Cubic MnPd2Sb from first principles

This crystal was derived from MnPd2Sb (Fm-3m) by rearranging the Mn and Sb atoms into a pattern of space group Pm-3m.

Structure relaxed by PBE in our DFT code. Relaxed separately: the machine-learned potential PET-OMat-S.

Computing times, on virtual CPUs of a shared Intel Xeon (Granite Rapids) server
Method | k-points | One run
PBE (our DFT code) | 5×5×5 | 2.9 min on 1 CPU
TPSS (VASP) | 5×5×5 | not given
PET-OMat-S | n/a | under 1 s on 1 CPU
One run is the wall time to compute the 16-atom cell from scratch, at fixed geometry with those k-points, plus any analysis of its bands, orbitals and charges, which differs between methods.

The density of states is a broadened average over interpolated bands, and can be 20% or more from the value at the Fermi level itself. The formation energy's elemental references include antiferromagnetic fcc Mn. Bulk MnPd2Sb (Pm-3m order) was computed with parallel spins. At its relaxed geometry under PBE, the lower of two antiparallel starts ends within 15 meV per magnetic atom, so the true order is left open.

Property | PBE | PET-OMat-S
Formation energy (eV/atom) | −0.254 | −0.279
Spin moment per atom (μB) | 1.08 | n/a
Volume per atom (Å³) | 17.19 | 17.23
Bulk modulus (GPa) | 120 | 113
Density of states within 0.4 eV of E_F (states/eV per atom) | 0.42 | n/a
Shear modulus (GPa) | 24 | 20

It has no band gap in PBE, and the states at the Fermi level are mainly Pd d and Mn d.

A sample of this composition has been made, with a cell that fits Fm-3m (quoted by Schreiner, 1982).

At 0 K, PBE finds no imaginary vibration at the zone centre. In PBE another ordering, of space group Fm-3m, lies 51 meV/atom lower.

The crystal is cubic (Pm-3m). Its primitive cell in fractional coordinates:
a, b, c = 6.504, 6.504, 6.504 Å; α, β, γ = 90°, 90°, 90°
Mn 0 0 0
Mn 0 0.5 0.5
Mn 0.5 0 0.5
Mn 0 0 0.5
Sb 0.5 0.5 0
Sb 0.5 0.5 0.5
Sb 0.5 0 0
Sb 0 0.5 0
Pd 0.2355 0.2355 0.2645
Pd 0.2355 0.7645 0.7355
Pd 0.7645 0.2355 0.7355
Pd 0.7645 0.7645 0.2645
Pd 0.7645 0.7645 0.7355
Pd 0.7645 0.2355 0.2645
Pd 0.2355 0.7645 0.2645
Pd 0.2355 0.2355 0.7355